Relaxed structures: MgCrRh4Ga2

In MgCrRh4Ga2, every Mg atom was replaced by Al or Cd. Each began in the structure of MgCrRh4Ga2, and the atoms and the lattice relaxed within its symmetry.

MgCrRh4Ga2 (P4/mmm), spin-polarized, relaxed in PBEsol:
{"group": "P4/mmm", "cell": {"a": 4.237, "c": 6.012}, "sites": [["Cr", "1d", 0.5, 0.5, 0.5], ["Ga", "1b", 0, 0, 0.5], ["Ga", "1c", 0.5, 0.5, 0], ["Mg", "1a", 0, 0, 0], ["Rh", "4i", 0, 0.5, 0.257]]}

MgCrRh4Ga2 (P4/mmm), spin-polarized, relaxed in r2SCAN+rVV10:
{"group": "P4/mmm", "cell": {"a": 4.247, "c": 6.011}, "sites": [["Cr", "1d", 0.5, 0.5, 0.5], ["Ga", "1b", 0, 0, 0.5], ["Ga", "1c", 0.5, 0.5, 0], ["Mg", "1a", 0, 0, 0], ["Rh", "4i", 0, 0.5, 0.2556]]}

MgCrRh4Ga2 (P4/mmm), spin-polarized, relaxed in HSE06:
{"group": "P4/mmm", "cell": {"a": 4.266, "c": 6.018}, "sites": [["Cr", "1d", 0.5, 0.5, 0.5], ["Ga", "1b", 0, 0, 0.5], ["Ga", "1c", 0.5, 0.5, 0], ["Mg", "1a", 0, 0, 0], ["Rh", "4i", 0, 0.5, 0.2551]]}

MgCrRh4Ga2 (P4/mmm), spin-polarized, relaxed in HISS:
{"group": "P4/mmm", "cell": {"a": 4.253, "c": 6.002}, "sites": [["Cr", "1d", 0.5, 0.5, 0.5], ["Ga", "1b", 0, 0, 0.5], ["Ga", "1c", 0.5, 0.5, 0], ["Mg", "1a", 0, 0, 0], ["Rh", "4i", 0, 0.5, 0.2545]]}

AlCrRh4Ga2 (P4/mmm), spin-polarized, relaxed in r2SCAN+rVV10:
{"group": "P4/mmm", "cell": {"a": 4.225, "c": 5.992}, "sites": [["Al", "1a", 0, 0, 0], ["Cr", "1d", 0.5, 0.5, 0.5], ["Ga", "1b", 0, 0, 0.5], ["Ga", "1c", 0.5, 0.5, 0], ["Rh", "4i", 0, 0.5, 0.2453]]}

AlCrRh4Ga2 (P4/mmm), spin-polarized, relaxed in HSE06:
{"group": "P4/mmm", "cell": {"a": 4.22, "c": 6.059}, "sites": [["Al", "1a", 0, 0, 0], ["Cr", "1d", 0.5, 0.5, 0.5], ["Ga", "1b", 0, 0, 0.5], ["Ga", "1c", 0.5, 0.5, 0], ["Rh", "4i", 0, 0.5, 0.2434]]}

AlCrRh4Ga2 (started in P4/mmm), spin-polarized, relaxed in HISS:
{"group": "I4/mmm", "cell": {"a": 5.946, "c": 12.101}, "sites": [["Al", "4d", 0, 0.5, 0.25], ["Cr", "2a", 0, 0, 0], ["Cr", "2b", 0, 0, 0.5], ["Ga", "4c", 0, 0.5, 0], ["Ga", "4e", 0, 0, 0.2503], ["Rh", "16m", 0.2498, 0.2498, 0.1287]]}

CdCrRh4Ga2 (P4/mmm), spin-polarized, relaxed in PBEsol:
{"group": "P4/mmm", "cell": {"a": 4.248, "c": 6.194}, "sites": [["Cd", "1a", 0, 0, 0], ["Cr", "1d", 0.5, 0.5, 0.5], ["Ga", "1b", 0, 0, 0.5], ["Ga", "1c", 0.5, 0.5, 0], ["Rh", "4i", 0, 0.5, 0.2639]]}

CdCrRh4Ga2 (P4/mmm), spin-polarized, relaxed in r2SCAN+rVV10:
{"group": "P4/mmm", "cell": {"a": 4.272, "c": 6.163}, "sites": [["Cd", "1a", 0, 0, 0], ["Cr", "1d", 0.5, 0.5, 0.5], ["Ga", "1b", 0, 0, 0.5], ["Ga", "1c", 0.5, 0.5, 0], ["Rh", "4i", 0, 0.5, 0.2626]]}

CdCrRh4Ga2 (P4/mmm), spin-polarized, relaxed in HSE06:
{"group": "P4/mmm", "cell": {"a": 4.297, "c": 6.161}, "sites": [["Cd", "1a", 0, 0, 0], ["Cr", "1d", 0.5, 0.5, 0.5], ["Ga", "1b", 0, 0, 0.5], ["Ga", "1c", 0.5, 0.5, 0], ["Rh", "4i", 0, 0.5, 0.2623]]}

CdCrRh4Ga2 (P4/mmm), spin-polarized, relaxed in HISS:
{"group": "P4/mmm", "cell": {"a": 4.286, "c": 6.135}, "sites": [["Cd", "1a", 0, 0, 0], ["Cr", "1d", 0.5, 0.5, 0.5], ["Ga", "1b", 0, 0, 0.5], ["Ga", "1c", 0.5, 0.5, 0], ["Rh", "4i", 0, 0.5, 0.2619]]}
